Relaxed structures: Mo2Ru3

A uniaxial stress strained Mo2Ru3 along [0001]. Positive strain is tensile. The atoms and the rest of the lattice relaxed, so that the only stress is the imposed one.

Mo2Ru3 (P3m1), unstable to distortion according to a learned potential, relaxed in PBEsol (VASP):
{"group": "P3m1", "cell": {"a": 2.728, "c": 21.951}, "sites": [["Mo", "1b", "1/3", "2/3", 0.0501], ["Mo", "1b", "1/3", "2/3", 0.2515], ["Mo", "1b", "1/3", "2/3", 0.6435], ["Mo", "1c", "2/3", "1/3", 0.7551], ["Ru", "1b", "1/3", "2/3", 0.4479], ["Ru", "1b", "1/3", "2/3", 0.853], ["Ru", "1c", "2/3", "1/3", 0.1511], ["Ru", "1c", "2/3", "1/3", 0.3517], ["Ru", "1c", "2/3", "1/3", 0.5448], ["Ru", "1c", "2/3", "1/3", 0.9513]]}

Mo2Ru3 (P3m1), -0.75% uniaxial strain along [0001], relaxed in r2SCAN (VASP):
{"group": "P3m1", "cell": {"a": 2.751, "c": 21.922}, "sites": [["Mo", "1b", "1/3", "2/3", 0.05], ["Mo", "1b", "1/3", "2/3", 0.2516], ["Mo", "1b", "1/3", "2/3", 0.6433], ["Mo", "1c", "2/3", "1/3", 0.7552], ["Ru", "1b", "1/3", "2/3", 0.4478], ["Ru", "1b", "1/3", "2/3", 0.8527], ["Ru", "1c", "2/3", "1/3", 0.1512], ["Ru", "1c", "2/3", "1/3", 0.3515], ["Ru", "1c", "2/3", "1/3", 0.5449], ["Ru", "1c", "2/3", "1/3", 0.9517]]}

Mo2Ru3 (P3m1), -0.75% uniaxial strain along [0001], relaxed in PBEsol (VASP):
{"group": "P3m1", "cell": {"a": 2.733, "c": 21.787}, "sites": [["Mo", "1b", "1/3", "2/3", 0.0501], ["Mo", "1b", "1/3", "2/3", 0.2516], ["Mo", "1b", "1/3", "2/3", 0.6436], ["Mo", "1c", "2/3", "1/3", 0.7549], ["Ru", "1b", "1/3", "2/3", 0.448], ["Ru", "1b", "1/3", "2/3", 0.8528], ["Ru", "1c", "2/3", "1/3", 0.1511], ["Ru", "1c", "2/3", "1/3", 0.3516], ["Ru", "1c", "2/3", "1/3", 0.545], ["Ru", "1c", "2/3", "1/3", 0.9513]]}

Mo2Ru3 (P3m1), +0.75% uniaxial strain along [0001], relaxed in r2SCAN (VASP):
{"group": "P3m1", "cell": {"a": 2.74, "c": 22.253}, "sites": [["Mo", "1b", "1/3", "2/3", 0.05], ["Mo", "1b", "1/3", "2/3", 0.2514], ["Mo", "1b", "1/3", "2/3", 0.6431], ["Mo", "1c", "2/3", "1/3", 0.7556], ["Ru", "1b", "1/3", "2/3", 0.4476], ["Ru", "1b", "1/3", "2/3", 0.8531], ["Ru", "1c", "2/3", "1/3", 0.1513], ["Ru", "1c", "2/3", "1/3", 0.3518], ["Ru", "1c", "2/3", "1/3", 0.5444], ["Ru", "1c", "2/3", "1/3", 0.9518]]}

Mo2Ru3 (P3m1), +0.75% uniaxial strain along [0001], relaxed in PBEsol (VASP):
{"group": "P3m1", "cell": {"a": 2.723, "c": 22.116}, "sites": [["Mo", "1b", "1/3", "2/3", 0.05], ["Mo", "1b", "1/3", "2/3", 0.2515], ["Mo", "1b", "1/3", "2/3", 0.6434], ["Mo", "1c", "2/3", "1/3", 0.7553], ["Ru", "1b", "1/3", "2/3", 0.4478], ["Ru", "1b", "1/3", "2/3", 0.8532], ["Ru", "1c", "2/3", "1/3", 0.1512], ["Ru", "1c", "2/3", "1/3", 0.3518], ["Ru", "1c", "2/3", "1/3", 0.5446], ["Ru", "1c", "2/3", "1/3", 0.9514]]}

Mo2Ru3 (P3m1), +1.5% uniaxial strain along [0001], relaxed in r2SCAN (VASP):
{"group": "P3m1", "cell": {"a": 2.735, "c": 22.419}, "sites": [["Mo", "1b", "1/3", "2/3", 0.0499], ["Mo", "1b", "1/3", "2/3", 0.2513], ["Mo", "1b", "1/3", "2/3", 0.643], ["Mo", "1c", "2/3", "1/3", 0.7558], ["Ru", "1b", "1/3", "2/3", 0.4474], ["Ru", "1b", "1/3", "2/3", 0.8533], ["Ru", "1c", "2/3", "1/3", 0.1514], ["Ru", "1c", "2/3", "1/3", 0.352], ["Ru", "1c", "2/3", "1/3", 0.5441], ["Ru", "1c", "2/3", "1/3", 0.9519]]}

Mo2Ru3 (P3m1), +1.5% uniaxial strain along [0001], relaxed in PBEsol (VASP):
{"group": "P3m1", "cell": {"a": 2.718, "c": 22.28}, "sites": [["Mo", "1b", "1/3", "2/3", 0.05], ["Mo", "1b", "1/3", "2/3", 0.2514], ["Mo", "1b", "1/3", "2/3", 0.6432], ["Mo", "1c", "2/3", "1/3", 0.7555], ["Ru", "1b", "1/3", "2/3", 0.4477], ["Ru", "1b", "1/3", "2/3", 0.8533], ["Ru", "1c", "2/3", "1/3", 0.1512], ["Ru", "1c", "2/3", "1/3", 0.3519], ["Ru", "1c", "2/3", "1/3", 0.5443], ["Ru", "1c", "2/3", "1/3", 0.9514]]}

Mo2Ru3 (P3m1), +1.5% uniaxial strain along [0001], other dimensions held, relaxed in r2SCAN (VASP):
{"group": "P3m1", "cell": {"a": 2.745, "c": 22.419}, "sites": [["Mo", "1b", "1/3", "2/3", 0.0499], ["Mo", "1b", "1/3", "2/3", 0.2513], ["Mo", "1b", "1/3", "2/3", 0.6429], ["Mo", "1c", "2/3", "1/3", 0.7558], ["Ru", "1b", "1/3", "2/3", 0.4474], ["Ru", "1b", "1/3", "2/3", 0.8532], ["Ru", "1c", "2/3", "1/3", 0.1515], ["Ru", "1c", "2/3", "1/3", 0.3519], ["Ru", "1c", "2/3", "1/3", 0.5442], ["Ru", "1c", "2/3", "1/3", 0.9519]]}

Mo2Ru3 (P3m1), +1.5% uniaxial strain along [0001], other dimensions held, relaxed in PBEsol (VASP):
{"group": "P3m1", "cell": {"a": 2.728, "c": 22.28}, "sites": [["Mo", "1b", "1/3", "2/3", 0.05], ["Mo", "1b", "1/3", "2/3", 0.2514], ["Mo", "1b", "1/3", "2/3", 0.6432], ["Mo", "1c", "2/3", "1/3", 0.7555], ["Ru", "1b", "1/3", "2/3", 0.4476], ["Ru", "1b", "1/3", "2/3", 0.8533], ["Ru", "1c", "2/3", "1/3", 0.1513], ["Ru", "1c", "2/3", "1/3", 0.3519], ["Ru", "1c", "2/3", "1/3", 0.5444], ["Ru", "1c", "2/3", "1/3", 0.9515]]}
